Orthorhombic Ca2Cu2VO5 from first principles

The starting structure is that of Sr2Cu3O5 (Cmmm), with the Cu on one of its sites replaced by V, and Sr replaced by Ca.

Method
VASP relaxed the atoms and the lattice in PBE+U, with PBE PAW potentials (O, Ca_pv, V_pv, Cu), a 520 eV cutoff, Gaussian smearing of 0.05 eV, U = 3.25 eV on V d and 5×5×3 k-points along the computed cell's own vectors. r2SCAN was run once at that geometry, with no U, from the same starting spins. The spins are collinear and spin–orbit coupling is left out, so no moment has an orbital part. An atom's moment is the part within a sphere round it, so the atoms' moments needn't add up to the cell's. In a test, such moments on V to Ni lay typically 0.2 to 0.4 μB from measured ordered moments. In a test, a search of spin orders like the one below ended with antiparallel spins for three in four known antiferromagnets, and with parallel ones for seven in eight ferromagnets.

Computing times, on virtual CPUs of a shared Intel Xeon server
Method | k-points | Work | Runs | Total CPU time
PBE+U (VASP) | 5×5×3 | 1 cell of 20 atoms, relaxed | 12 | 6.1 h
r2SCAN (VASP) | 5×5×3 | 1 cell of 20 atoms, fixed geometry | 1 | 84 min
A total includes any relaxation, mostly from another method's geometry, and further runs for band edges, spin states, other properties or references, whose cells and meshes can differ.

In a metal, r2SCAN tends to overstate moments. The PBE+U formation energy is against the pure elements, each relaxed by the same method but with no U on V. It includes the fitted corrections of Wang et al. (2021) that the Materials Project uses: −0.687 eV for each O and −1.700 eV for each V. In a test on known compounds, such values lay typically 0.05 eV per atom from measured enthalpies, and over 0.18 in one case of ten. It doesn't show whether the crystal is stable against other compounds.

Structure
The crystal is orthorhombic (Cmmm). Its 20-atom cell in POSCAR format:
Ca2Cu2VO5
1.0
4.0305 0 3.2725
-4.0305 0 3.2725
2.0153 -9.6405 0
O Ca V Cu
10 4 2 4
Direct
0.8476 0.1524 0.6096
0.6524 0.3476 0.3904
0.952 0.048 0.192
0.548 0.452 0.808
0.75 0.25 0
0.3476 0.6524 0.6096
0.1524 0.8476 0.3904
0.452 0.548 0.192
0.048 0.952 0.808
0.25 0.75 0
0.5549 0.9451 0.7802
0.4451 0.0549 0.2198
0.0549 0.4451 0.7802
0.9451 0.5549 0.2198
0 0 0
0.5 0.5 0
0.6008 0.3992 0.5968
0.8992 0.1008 0.4032
0.1008 0.8992 0.5968
0.3992 0.6008 0.4032

Spin moments in μB, in the same order of atoms:
PBE+U: 0.00 0.00 −0.06 0.06 0.00 0.00 0.00 0.06 −0.06 0.00 0.00 0.00 0.00 0.00 1.58 −1.58 0.04 −0.04 −0.04 0.04
r2SCAN: 0.00 0.00 −0.06 0.06 0.00 0.00 0.00 0.06 −0.06 0.00 0.00 0.00 0.00 0.00 1.34 −1.34 −0.01 0.01 0.01 −0.01

Results
Net spin moment of the 20-atom cell: PBE+U gives 0.00 μB, r2SCAN gives 0.00 μB
Formation energy: PBE+U gives −2.070 eV/atom
Volume: PBE+U gives 12.72 Å³ per atom

In PBE+U the state given has antiparallel spins that cancel, and no gap or one of under 0.1 eV. Its spins started with sizes of 3 μB on V. The cell was doubled to hold this order. The crystal was first relaxed from a start with parallel spins, and two other patterns of signs were then tried at that geometry. The lower lay 95 meV per atom of V below the first state, so it was relaxed in its turn and is the one given. The first had parallel spins, with a net moment of 3.46 μB for this cell. An order that wasn't tried may lie lower. The relaxation kept the symmetry of the atoms and their starting spins. Any distortions of under 0.02 Å were then averaged out.